Relaxed structures: VSn2S6

Sheets with different numbers of layers were taken from layered VSn2S6, stacked as in the bulk. Each sheet stands free in vacuum, and its atoms and in-plane lattice relaxed.

A sheet of VSn2S6 (C2/m), 2 layers, spin-polarized, relaxed in PBE+D3(BJ) (GPAW):
18
Lattice="3.5304 0 0 -1.7652 9.3956 0 0 0 21.62" pbc="T T F"
S 1.765 1.985 6.364
S 1.765 8.027 6.614
S 0 5.336 6.719
Sn 0 3.084 7.828
Sn 0 9.281 7.912
V 1.765 6.142 8.262
S 0 1.003 9.39
S 1.765 4.166 9.405
S 0 7.175 9.476
S 1.765 8.335 12.144
S 1.765 1.949 12.215
S 0 5.111 12.23
V 0 9.368 13.358
Sn 1.765 6.229 13.708
Sn 0 3.031 13.792
S 0 0.778 14.901
S 0 7.483 15.006
S 1.765 4.13 15.256
